Relaxed structures: KThCuS3

In KThCuS3, every K atom was replaced by Na, Rb or Ag. Each began in the structure of KThCuS3, and the atoms and the lattice relaxed within its symmetry.

NaThCuS3 (Cmcm), relaxed in PBEsol:
{"group": "Cmcm", "cell": {"a": 3.979, "b": 12.63, "c": 10.467}, "sites": [["Cu", "4c", 0, 0.4742, 0.75], ["Na", "4c", 0, 0.2491, 0.25], ["S", "4c", 0, 0.0776, 0.75], ["S", "8f", 0, 0.3634, 0.5771], ["Th", "4a", 0, 0, 0]]}

RbThCuS3 (Cmcm), relaxed in PBEsol:
{"group": "Cmcm", "cell": {"a": 4.047, "b": 14.425, "c": 10.465}, "sites": [["Cu", "4c", 0, 0.4703, 0.75], ["Rb", "4c", 0, 0.257, 0.25], ["S", "4c", 0, 0.0608, 0.75], ["S", "8f", 0, 0.3796, 0.5693], ["Th", "4a", 0, 0, 0]]}

AgThCuS3 (Cmcm), unstable to distortion according to a learned potential, relaxed in PBEsol:
{"group": "Cmcm", "cell": {"a": 3.947, "b": 11.76, "c": 10.459}, "sites": [["Ag", "4c", 0, 0.2082, 0.25], ["Cu", "4c", 0, 0.4776, 0.75], ["S", "4c", 0, 0.0893, 0.75], ["S", "8f", 0, 0.3531, 0.5796], ["Th", "4a", 0, 0, 0]]}

AgThCuS3 (Cmcm), held on the lattice of KThCuS3, relaxed in r2SCAN:
{"group": "Cmcm", "cell": {"a": 4.084, "b": 13.927, "c": 10.595}, "sites": [["Ag", "4c", 0, 0.1663, 0.25], ["Cu", "4c", 0, 0.4778, 0.75], ["S", "4c", 0, 0.0698, 0.75], ["S", "8f", 0, 0.3737, 0.5749], ["Th", "4a", 0, 0, 0]]}

AgThCuS3 (Cmcm), held on the lattice of KThCuS3, relaxed in PBEsol:
{"group": "Cmcm", "cell": {"a": 4.031, "b": 13.809, "c": 10.461}, "sites": [["Ag", "4c", 0, 0.156, 0.25], ["Cu", "4c", 0, 0.4833, 0.75], ["S", "4c", 0, 0.0739, 0.75], ["S", "8f", 0, 0.3737, 0.5775], ["Th", "4a", 0, 0, 0]]}
